Computed properties of GeSnSi4N8 (P1)

This crystal was built from GeSi5N8 (I-4; itself made from Si3N4 by substitution) by replacing 20% of the Si by Sn in an ordered pattern.

How was it computed?
Structure relaxed by PBEsol in the program VASP. Also run on that structure: the hybrid HSE06@PBE (GPAW). Relaxed separately: the machine-learned potential SevenNet-l3i5.

Computing times, on virtual CPUs of a shared server
Method | k-points | One run
PBEsol (VASP) | 5×5×5 | not given
GLLB-SC (GPAW) | 5×5×5 | 7.5 min on 2 CPUs
HSE06@PBE (GPAW) | 3×3×3 | 3.9 min on 4 CPUs
SevenNet-l3i5 | n/a | 1.1 s on 1 CPU
One run is the wall time to compute the 14-atom cell from scratch, at fixed geometry with those k-points, plus any analysis of its bands, orbitals and charges, which differs between methods.

Where are the atoms?
The crystal is triclinic (P1). Its primitive cell in POSCAR format:
GeSnSi4N8
1.0
-5.7747 -0.0006 0
1.9081 2.7086 4.7727
1.8629 2.7382 -4.7717
N Sn Si Ge
8 1 4 1
Direct
0.9361 0.2001 0.7974
0.9081 0.0791 0.265
0.8107 0.6177 0.7494
0.3748 0.1181 0.6873
0.2904 0.5986 0.7151
0.3819 0.1566 0.1998
0.4309 0.6702 0.3396
0.8668 0.5619 0.247
0.5011 0.8682 0.1303
0.1324 0.2471 0.6188
0.6289 0.5053 0.3874
0.2358 0.7388 0.497
0.7455 0.3749 0.8722
0.0066 0.0134 0.9936

What does the calculation predict?
Band gap (eV): PBEsol gives 2.74, HSE06@PBE gives 4.25
Formation energy (eV/atom): PBEsol gives −0.718, SevenNet-l3i5 gives −0.577
Volume per atom (Å³): PBEsol gives 10.72, SevenNet-l3i5 gives 11.02
Bulk modulus (GPa): SevenNet-l3i5 gives 214

In PBEsol the gap is indirect; the valence edge is mainly N p. In GPAW, PBEsol gives a formation energy of −0.649 eV/atom.

What is known of its stability?
At 0 K, SevenNet-l3i5 finds no imaginary vibration at the zone centre.